Relaxed structures: ZnIn2Te4

Biaxial strain was applied to ZnIn2Te4 in the (001) plane. Positive strain is tensile. The atoms and the rest of the lattice relaxed, so that the only stress is the imposed one.

ZnIn2Te4 (I-4), relaxed in LDA (VASP):
{"group": "I-4", "cell": {"a": 6.04, "c": 12.176}, "sites": [["In", "2b", 0, 0, 0.5], ["In", "2d", 0, 0.5, 0.75], ["Te", "8g", 0.2061, 0.7301, 0.1343], ["Zn", "2a", 0, 0, 0]]}

ZnIn2Te4 (I-4), -1% biaxial strain in the (001) plane, relaxed in LDA (VASP):
{"group": "I-4", "cell": {"a": 5.979, "c": 12.298}, "sites": [["In", "2b", 0, 0, 0.5], ["In", "2d", 0, 0.5, 0.75], ["Te", "8g", 0.2044, 0.7287, 0.1342], ["Zn", "2a", 0, 0, 0]]}

ZnIn2Te4 (I-4), -0.5% biaxial strain in the (001) plane, relaxed in LDA (VASP):
{"group": "I-4", "cell": {"a": 6.01, "c": 12.236}, "sites": [["In", "2b", 0, 0, 0.5], ["In", "2d", 0, 0.5, 0.75], ["Te", "8g", 0.2052, 0.7293, 0.1343], ["Zn", "2a", 0, 0, 0]]}

ZnIn2Te4 (I-4), +0.5% biaxial strain in the (001) plane, relaxed in LDA (VASP):
{"group": "I-4", "cell": {"a": 6.07, "c": 12.11}, "sites": [["In", "2b", 0, 0, 0.5], ["In", "2d", 0, 0.5, 0.75], ["Te", "8g", 0.2069, 0.7307, 0.1343], ["Zn", "2a", 0, 0, 0]]}

ZnIn2Te4 (I-4), +1% biaxial strain in the (001) plane, relaxed in LDA (VASP):
{"group": "I-4", "cell": {"a": 6.1, "c": 12.046}, "sites": [["In", "2b", 0, 0, 0.5], ["In", "2d", 0, 0.5, 0.75], ["Te", "8g", 0.2078, 0.7314, 0.1343], ["Zn", "2a", 0, 0, 0]]}

ZnIn2Te4 (I-4), +1% biaxial strain in the (001) plane, other dimensions held, relaxed in LDA (VASP):
{"group": "I-4", "cell": {"a": 6.1, "c": 12.176}, "sites": [["In", "2b", 0, 0, 0.5], ["In", "2d", 0, 0.5, 0.75], ["Te", "8g", 0.2088, 0.7322, 0.1336], ["Zn", "2a", 0, 0, 0]]}
